Relaxed structures: HfZrO4

In HfZrO4, every Hf atom was replaced by Ti or Ge. Each began in the structure of HfZrO4, and the atoms and the lattice relaxed within its symmetry.

TiZrO4 (P-4m2), unstable to distortion according to a learned potential, relaxed in PBE (VASP):
{"group": "P-4m2", "cell": {"a": 3.516, "c": 5.273}, "sites": [["O", "2g", 0, 0.5, 0.3343], ["O", "2g", 0, 0.5, 0.8111], ["Ti", "1c", 0.5, 0.5, 0.5], ["Zr", "1a", 0, 0, 0]]}

GeZrO4 (P-4m2), unstable to distortion according to a learned potential, relaxed in PBE (VASP):
{"group": "P-4m2", "cell": {"a": 3.468, "c": 5.502}, "sites": [["Ge", "1c", 0.5, 0.5, 0.5], ["O", "2g", 0, 0.5, 0.3446], ["O", "2g", 0, 0.5, 0.8216], ["Zr", "1a", 0, 0, 0]]}

GeZrO4 (P-4m2), held on the lattice of HfZrO4, relaxed in PBE (VASP):
{"group": "P-4m2", "cell": {"a": 3.606, "c": 5.255}, "sites": [["Ge", "1c", 0.5, 0.5, 0.5], ["O", "2g", 0, 0.5, 0.337], ["O", "2g", 0, 0.5, 0.8226], ["Zr", "1a", 0, 0, 0]]}
